Relaxed structures: Ir

The amount of Ag in Ir was varied, by putting it in place of one Ir atom in cells of 54, 27 and 16 atoms. In each cell the atoms and the lattice relaxed.

Ir (Fm-3m), relaxed in rev-vdW-DF2 (Quantum ESPRESSO):
{"group": "Fm-3m", "cell": {"a": 3.854}, "sites": [["Ir", "4a", 0, 0, 0]]}

Ir (Fm-3m), relaxed in MS-B86bl (VASP):
{"group": "Fm-3m", "cell": {"a": 3.822}, "sites": [["Ir", "4a", 0, 0, 0]]}

Ir (Fm-3m), relaxed in r2SCAN+SOC (our DFT code):
{"group": "Fm-3m", "cell": {"a": 3.846}, "sites": [["Ir", "4a", 0, 0, 0]]}

Ir (Fm-3m), relaxed in HSE06 (our DFT code):
{"group": "Fm-3m", "cell": {"a": 3.826}, "sites": [["Ir", "4a", 0, 0, 0]]}

Ag substituting for Ir in Ir (Fm-3m), 1.85% Ag, relaxed in r2SCAN (our DFT code):
{"group": "P4/mmm", "cell": {"a": 8.16, "c": 11.55}, "sites": [["Ag", "1a", 0, 0, 0], ["Ir", "1d", 0.5, 0.5, 0.5], ["Ir", "2g", 0, 0, 0.3323], ["Ir", "2h", 0.5, 0.5, 0.1667], ["Ir", "4j", 0.3323, 0.3323, 0], ["Ir", "4k", 0.1665, 0.1665, 0.5], ["Ir", "4l", 0, 0.338, 0], ["Ir", "4o", 0.1668, 0.5, 0.5], ["Ir", "8r", 0.1689, 0.1689, 0.1692], ["Ir", "8r", 0.3333, 0.3333, 0.3336], ["Ir", "8s", 0, 0.3336, 0.3337], ["Ir", "8t", 0.1668, 0.5, 0.1669]]}

Ag substituting for Ir in Ir (Fm-3m), 1.85% Ag, relaxed in PBEsol (our DFT code):
{"group": "P4/mmm", "cell": {"a": 8.129, "c": 11.507}, "sites": [["Ag", "1a", 0, 0, 0], ["Ir", "1d", 0.5, 0.5, 0.5], ["Ir", "2g", 0, 0, 0.3325], ["Ir", "2h", 0.5, 0.5, 0.1666], ["Ir", "4j", 0.3324, 0.3324, 0], ["Ir", "4k", 0.1666, 0.1666, 0.5], ["Ir", "4l", 0, 0.3376, 0], ["Ir", "4o", 0.1669, 0.5, 0.5], ["Ir", "8r", 0.1688, 0.1688, 0.169], ["Ir", "8r", 0.3332, 0.3332, 0.3335], ["Ir", "8s", 0, 0.3336, 0.3337], ["Ir", "8t", 0.1667, 0.5, 0.1669]]}

Ag substituting for Ir in Ir (Fm-3m), 1.85% Ag, relaxed in MS-B86bl (VASP):
{"group": "P4/mmm", "cell": {"a": 8.115, "c": 11.474}, "sites": [["Ag", "1a", 0, 0, 0], ["Ir", "1d", 0.5, 0.5, 0.5], ["Ir", "2g", 0, 0, 0.3325], ["Ir", "2h", 0.5, 0.5, 0.1667], ["Ir", "4j", 0.3324, 0.3324, 0], ["Ir", "4k", 0.1666, 0.1666, 0.5], ["Ir", "4l", 0, 0.3378, 0], ["Ir", "4o", 0.1669, 0.5, 0.5], ["Ir", "8r", 0.1689, 0.1689, 0.1692], ["Ir", "8r", 0.3332, 0.3332, 0.3336], ["Ir", "8s", 0, 0.3336, 0.3337], ["Ir", "8t", 0.1668, 0.5, 0.1669]]}

Ag substituting for Ir in Ir (Fm-3m), 1.85% Ag, relaxed in HSE06 (our DFT code):
{"group": "P4/mmm", "cell": {"a": 8.118, "c": 11.49}, "sites": [["Ag", "1a", 0, 0, 0], ["Ir", "1d", 0.5, 0.5, 0.5], ["Ir", "2g", 0, 0, 0.332], ["Ir", "2h", 0.5, 0.5, 0.167], ["Ir", "4j", 0.3324, 0.3324, 0], ["Ir", "4k", 0.1665, 0.1665, 0.5], ["Ir", "4l", 0, 0.3391, 0], ["Ir", "4o", 0.1665, 0.5, 0.5], ["Ir", "8r", 0.1691, 0.1691, 0.1695], ["Ir", "8r", 0.3334, 0.3334, 0.3335], ["Ir", "8s", 0, 0.3337, 0.3337], ["Ir", "8t", 0.1668, 0.5, 0.1668]]}

Ag substituting for Ir in Ir (Fm-3m), 3.7% Ag, relaxed in r2SCAN (our DFT code):
{"group": "Fm-3m", "cell": {"a": 11.556}, "sites": [["Ag", "4a", 0, 0, 0], ["Ir", "24e", 0, 0, 0.3325], ["Ir", "32f", 0.1668, 0.1668, 0.3332], ["Ir", "48h", 0, 0.1689, 0.1689]]}

Ag substituting for Ir in Ir (Fm-3m), 3.7% Ag, relaxed in PBEsol (our DFT code):
{"group": "Fm-3m", "cell": {"a": 11.512}, "sites": [["Ag", "4a", 0, 0, 0], ["Ir", "24e", 0, 0, 0.3326], ["Ir", "32f", 0.1668, 0.1668, 0.3332], ["Ir", "48h", 0, 0.1687, 0.1687]]}

Ag substituting for Ir in Ir (Fm-3m), 3.7% Ag, relaxed in MS-B86bl (VASP):
{"group": "Fm-3m", "cell": {"a": 11.488}, "sites": [["Ag", "4a", 0, 0, 0], ["Ir", "24e", 0, 0, 0.3326], ["Ir", "32f", 0.1668, 0.1668, 0.3332], ["Ir", "48h", 0, 0.1688, 0.1688]]}

Ag substituting for Ir in Ir (Fm-3m), 3.7% Ag, relaxed in HSE06 (our DFT code):
{"group": "Fm-3m", "cell": {"a": 11.498}, "sites": [["Ag", "4a", 0, 0, 0], ["Ir", "24e", 0, 0, 0.3326], ["Ir", "32f", 0.1667, 0.1667, 0.3333], ["Ir", "48h", 0, 0.1692, 0.1692]]}

Ag substituting for Ir in Ir (Fm-3m), 6.25% Ag, relaxed in r2SCAN (our DFT code):
{"group": "Im-3m", "cell": {"a": 7.715}, "sites": [["Ag", "2a", 0, 0, 0], ["Ir", "6b", 0, 0, 0.5], ["Ir", "24h", 0, 0.2539, 0.2539]]}

Ag substituting for Ir in Ir (Fm-3m), 6.25% Ag, relaxed in PBEsol (our DFT code):
{"group": "Im-3m", "cell": {"a": 7.684}, "sites": [["Ag", "2a", 0, 0, 0], ["Ir", "6b", 0, 0, 0.5], ["Ir", "24h", 0, 0.2535, 0.2535]]}

Ag substituting for Ir in Ir (Fm-3m), 6.25% Ag, relaxed in rev-vdW-DF2 (Quantum ESPRESSO):
{"group": "Im-3m", "cell": {"a": 7.735}, "sites": [["Ag", "2a", 0, 0, 0], ["Ir", "6b", 0, 0, 0.5], ["Ir", "24h", 0, 0.2536, 0.2536]]}

Ag substituting for Ir in Ir (Fm-3m), 6.25% Ag, relaxed in MS-B86bl (VASP):
{"group": "Im-3m", "cell": {"a": 7.67}, "sites": [["Ag", "2a", 0, 0, 0], ["Ir", "6b", 0, 0, 0.5], ["Ir", "24h", 0, 0.2537, 0.2537]]}

Ag substituting for Ir in Ir (Fm-3m), 6.25% Ag, relaxed in r2SCAN+SOC (our DFT code):
{"group": "Im-3m", "cell": {"a": 7.72}, "sites": [["Ag", "2a", 0, 0, 0], ["Ir", "6b", 0, 0, 0.5], ["Ir", "24h", 0, 0.2538, 0.2538]]}

Ag substituting for Ir in Ir (Fm-3m), 6.25% Ag, relaxed in HSE06 (our DFT code):
{"group": "Im-3m", "cell": {"a": 7.679}, "sites": [["Ag", "2a", 0, 0, 0], ["Ir", "6b", 0, 0, 0.5], ["Ir", "24h", 0, 0.2544, 0.2544]]}

Ag substituting for Ir in Ir (Fm-3m), 6.25% Ag, relaxed in optB88-vdW (SIESTA):
{"group": "Im-3m", "cell": {"a": 7.801}, "sites": [["Ag", "2a", 0, 0, 0], ["Ir", "6b", 0, 0, 0.5], ["Ir", "24h", 0, 0.2539, 0.2539]]}
